Hf2TiZr6Ag3 (Cmmm)

This crystal was modelled from HfZr2Ag (P4/mmm) by replacing 33.3% of the Hf by Ti in an ordered pattern.

How was it computed?
The geometry is from r2SCAN (our DFT code, 500 eV cutoff) under symmetry constraints. Values from the hybrid HSE06 (our DFT code) and PBEsol (our DFT code) follow a separate relaxation.

Computing times, on virtual CPUs of a shared AMD EPYC server
Method | k-points | One run
r2SCAN (our DFT code) | 7×7×4 | 2.3 min on 1 CPU
r2SCAN (VASP) | 7×7×4 | not given
PBEsol (our DFT code) | 7×7×4 | 95 s on 1 CPU
LAK (VASP) | 7×7×4 | not given
mBEEF (VASP) | 7×7×4 | not given
HSE06 (our DFT code) | 7×7×4 | 92 s on 12 CPUs
One run is the wall time to compute the 12-atom cell from scratch, at fixed geometry with those k-points, plus any analysis of its bands, orbitals and charges, which differs between methods.

HSE06 tends to make a metal's bands too wide and its moments too large, so a GGA is often nearer to measurement. The density of states is a broadened average over interpolated bands, and can be 20% or more from the value at the Fermi level itself.

Where are the atoms?
The crystal is orthorhombic (Cmmm). Its primitive cell in fractional coordinates:
a, b, c = 4.454, 7.052, 8.439 Å; α, β, γ = 90°, 90°, 71.59°
Zr 0.5 0 0.2536
Zr 0.8346 0.3308 0.2551
Zr 0.1654 0.6692 0.2551
Zr 0.5 0 0.7464
Zr 0.8346 0.3308 0.7449
Zr 0.1654 0.6692 0.7449
Ag 0 0 0.5
Ag 0.3332 0.3335 0.5
Ag 0.6667 0.6665 0.5
Ti 0 0 0
Hf 0.3357 0.3285 0
Hf 0.6643 0.6715 0

What does the calculation predict?
Formation energy (eV/atom): r2SCAN gives −0.065, HSE06 gives −0.046, PBEsol gives −0.092
Volume per atom (Å³): r2SCAN gives 20.96, HSE06 gives 21.12, PBEsol gives 20.21
Bulk modulus (GPa): PBEsol gives 112
Density of states within 0.4 eV of E_F (states/eV per atom): r2SCAN gives 0.83, HSE06 gives 0.68, PBEsol gives 0.85
Shear modulus (GPa): PBEsol gives 47
Debye temperature from elasticity (K): PBEsol gives 283

It has no band gap in r2SCAN. It has none in HSE06 either.

What is known of its stability?
At 0 K, r2SCAN finds no imaginary vibration at the zone centre. Its r2SCAN energy of mixing from HfZr2Ag and TiZr2Ag in the P4/mmm structure is +5 meV/atom.